Relaxed structures: Al3P2As

Biaxial strain was applied to Al3P2As in the (10-10) plane. Positive strain is tensile. Indices refer to the conventional cell of the ordered crystal (P3m1). On the cubic axes of the simpler crystal in which P and As aren't told apart, (10-10) is of the type {211}. The atoms and the rest of the lattice relaxed, so that the only stress is the imposed one.

Al3P2As (P3m1), +0.75% biaxial strain in the (10-10) plane, relaxed in PBEsol (VASP):
{"group": "Cm", "cell": {"a": 6.749, "b": 3.946, "c": 9.669, "beta": 90.24}, "sites": [["Al", "2a", 0.0005, 0, 0.0063], ["Al", "2a", 0.1671, 0.5, 0.333], ["Al", "2a", 0.3339, 0, 0.6596], ["As", "2a", 0.4995, 0.5, 0.7512], ["P", "2a", 0.1662, 0.5, 0.0865], ["P", "2a", 0.3328, 0, 0.4134]]}

Al3P2As (P3m1), +1.5% biaxial strain in the (10-10) plane, relaxed in PBEsol (VASP):
{"group": "Cm", "cell": {"a": 6.715, "b": 3.976, "c": 9.741, "beta": 90.49}, "sites": [["Al", "2a", 0.1656, 0.5, 0.3407], ["Al", "2a", 0.3325, 0, 0.6673], ["Al", "2a", 0.4991, 0.5, 0.994], ["As", "2a", 0.001, 0, 0.2486], ["P", "2a", 0.1676, 0.5, 0.5863], ["P", "2a", 0.3342, 0, 0.9132]]}

Al3P2As (P3m1), +2.25% biaxial strain in the (10-10) plane, relaxed in PBEsol (VASP):
{"group": "Cm", "cell": {"a": 6.682, "b": 4.005, "c": 9.813, "beta": 90.73}, "sites": [["Al", "2a", 0.165, 0.5, 0.3409], ["Al", "2a", 0.3321, 0, 0.6675], ["Al", "2a", 0.4987, 0.5, 0.9942], ["As", "2a", 0.0014, 0, 0.2485], ["P", "2a", 0.1681, 0.5, 0.586], ["P", "2a", 0.3347, 0, 0.9129]]}

Al3P2As (P3m1), +2.25% biaxial strain in the (10-10) plane, other dimensions held, relaxed in PBEsol (VASP):
{"group": "Cm", "cell": {"a": 6.784, "b": 4.005, "c": 9.813, "beta": 90.0}, "sites": [["Al", "2a", 0.0011, 0, 0.9939], ["Al", "2a", 0.1675, 0.5, 0.6672], ["Al", "2a", 0.3344, 0, 0.3405], ["As", "2a", 0.4988, 0.5, 0.2489], ["P", "2a", 0.1659, 0.5, 0.9132], ["P", "2a", 0.3323, 0, 0.5863]]}
